Relaxed structures: NbMnRh6

One point defect at a time was put into NbMnRh6: Mn vacancy; Rh-on-Mn antisite; Rh vacancy (site 2 of 2). The perfect cell has 32 atoms. Its lattice was held, and the atoms relaxed.

NbMnRh6 (P4/mmm), spin-polarized, relaxed in r2SCAN:
{"group": "P4/mmm", "cell": {"a": 5.432, "c": 3.834}, "sites": [["Mn", "1c", 0.5, 0.5, 0], ["Nb", "1a", 0, 0, 0], ["Rh", "2f", 0, 0.5, 0], ["Rh", "4k", 0.251, 0.251, 0.5]]}

NbMnRh6 (P4/mmm), spin-polarized, relaxed in PBEsol:
{"group": "P4/mmm", "cell": {"a": 5.382, "c": 3.798}, "sites": [["Mn", "1c", 0.5, 0.5, 0], ["Nb", "1a", 0, 0, 0], ["Rh", "2f", 0, 0.5, 0], ["Rh", "4k", 0.2534, 0.2534, 0.5]]}

A neutral Mn vacancy in NbMnRh6 (P4/mmm), 32-atom cell, spin-polarized, relaxed in r2SCAN:
{"group": "I4/mmm", "cell": {"a": 7.682, "c": 15.336}, "sites": [["Mn", "2b", 0, 0, 0.5], ["Mn", "4e", 0, 0, 0.2498], ["Nb", "4c", 0, 0.5, 0], ["Nb", "4d", 0, 0.5, 0.25], ["Rh", "8f", 0.25, 0.25, 0.25], ["Rh", "8h", 0.2489, 0.2489, 0], ["Rh", "16n", 0, 0.2461, 0.1231], ["Rh", "16n", 0, 0.249, 0.3747]]}

A neutral Mn vacancy in NbMnRh6 (P4/mmm), 32-atom cell, spin-polarized, relaxed in PBEsol:
{"group": "I4/mmm", "cell": {"a": 7.612, "c": 15.194}, "sites": [["Mn", "2b", 0, 0, 0.5], ["Mn", "4e", 0, 0, 0.2486], ["Nb", "4c", 0, 0.5, 0], ["Nb", "4d", 0, 0.5, 0.25], ["Rh", "8f", 0.25, 0.25, 0.25], ["Rh", "8h", 0.2484, 0.2484, 0.5], ["Rh", "16n", 0, 0.2452, 0.1238], ["Rh", "16n", 0, 0.2454, 0.3743]]}

A neutral Rh-on-Mn antisite in NbMnRh6 (P4/mmm), 32-atom cell, spin-polarized, relaxed in r2SCAN:
{"group": "I4/mmm", "cell": {"a": 7.682, "c": 15.336}, "sites": [["Mn", "2b", 0, 0, 0.5], ["Mn", "4e", 0, 0, 0.2516], ["Nb", "4c", 0, 0.5, 0], ["Nb", "4d", 0, 0.5, 0.25], ["Rh", "2a", 0, 0, 0], ["Rh", "8f", 0.25, 0.25, 0.25], ["Rh", "8h", 0.2474, 0.2474, 0], ["Rh", "16n", 0, 0.2471, 0.1247], ["Rh", "16n", 0, 0.2501, 0.3754]]}

A neutral Rh-on-Mn antisite in NbMnRh6 (P4/mmm), 32-atom cell, spin-polarized, relaxed in PBEsol:
{"group": "I4/mmm", "cell": {"a": 7.612, "c": 15.194}, "sites": [["Mn", "2b", 0, 0, 0.5], ["Mn", "4e", 0, 0, 0.251], ["Nb", "4c", 0, 0.5, 0], ["Nb", "4d", 0, 0.5, 0.25], ["Rh", "2a", 0, 0, 0], ["Rh", "8f", 0.25, 0.25, 0.25], ["Rh", "8h", 0.2494, 0.2494, 0], ["Rh", "16n", 0, 0.2468, 0.1252], ["Rh", "16n", 0, 0.247, 0.3752]]}

A neutral Rh vacancy (site 2 of 2) in NbMnRh6 (P4/mmm), 32-atom cell, spin-polarized, relaxed in r2SCAN:
{"group": "Imm2", "cell": {"a": 7.682, "b": 15.336, "c": 7.682}, "sites": [["Mn", "4d", 0, 0.1206, 0.4928], ["Mn", "4d", 0, 0.3746, 0.4987], ["Nb", "4d", 0, 0.1245, 0.0025], ["Nb", "4d", 0, 0.3739, 0.0026], ["Rh", "2a", 0, 0, 0.7485], ["Rh", "2b", 0, 0.5, 0.2514], ["Rh", "2b", 0, 0.5, 0.7482], ["Rh", "4c", 0.2465, 0.5, 0.0009], ["Rh", "4c", 0.2499, 0, 0.004], ["Rh", "4d", 0, 0.2484, 0.2513], ["Rh", "4d", 0, 0.2494, 0.7507], ["Rh", "8e", 0.248, 0.2491, 0.5], ["Rh", "8e", 0.2484, 0.1258, 0.75], ["Rh", "8e", 0.2496, 0.3766, 0.7479]]}

A neutral Rh vacancy (site 2 of 2) in NbMnRh6 (P4/mmm), 32-atom cell, spin-polarized, relaxed in PBEsol:
{"group": "Imm2", "cell": {"a": 7.612, "b": 15.194, "c": 7.612}, "sites": [["Mn", "4d", 0, 0.122, 0.4939], ["Mn", "4d", 0, 0.3744, 0.4992], ["Nb", "4d", 0, 0.1231, 0.004], ["Nb", "4d", 0, 0.3742, 0.0017], ["Rh", "2a", 0, 0, 0.7455], ["Rh", "2b", 0, 0.5, 0.2512], ["Rh", "2b", 0, 0.5, 0.7463], ["Rh", "4c", 0.2459, 0.5, 0.5018], ["Rh", "4c", 0.2478, 0, 0.4989], ["Rh", "4d", 0, 0.2487, 0.2536], ["Rh", "4d", 0, 0.2495, 0.7498], ["Rh", "8e", 0.2459, 0.2494, 0.5004], ["Rh", "8e", 0.249, 0.1258, 0.7503], ["Rh", "8e", 0.2494, 0.1235, 0.2488]]}
